Relaxed structures: Zr2NO

In Zr2NO at 7.5 GPa, every N atom was replaced by C, P or As. Each began in the structure of Zr2NO, and the atoms and the lattice relaxed at 7.5 GPa within its symmetry.

Zr2CO (R-3m), at 7.5 GPa, relaxed in PBEsol (Quantum ESPRESSO):
{"group": "R-3m", "cell": {"a": 3.225, "c": 15.903}, "sites": [["C", "3a", 0, 0, 0], ["O", "3b", 0, 0, 0.5], ["Zr", "6c", 0, 0, 0.2552]]}

Zr2PO (R-3m), at 7.5 GPa, relaxed in PBEsol (Quantum ESPRESSO):
{"group": "R-3m", "cell": {"a": 3.41, "c": 16.909}, "sites": [["O", "3b", 0, 0, 0.5], ["P", "3a", 0, 0, 0], ["Zr", "6c", 0, 0, 0.2374]]}

Zr2AsO (R-3m), at 7.5 GPa, relaxed in PBEsol (Quantum ESPRESSO):
{"group": "R-3m", "cell": {"a": 3.449, "c": 17.419}, "sites": [["As", "3a", 0, 0, 0], ["O", "3b", 0, 0, 0.5], ["Zr", "6c", 0, 0, 0.2309]]}
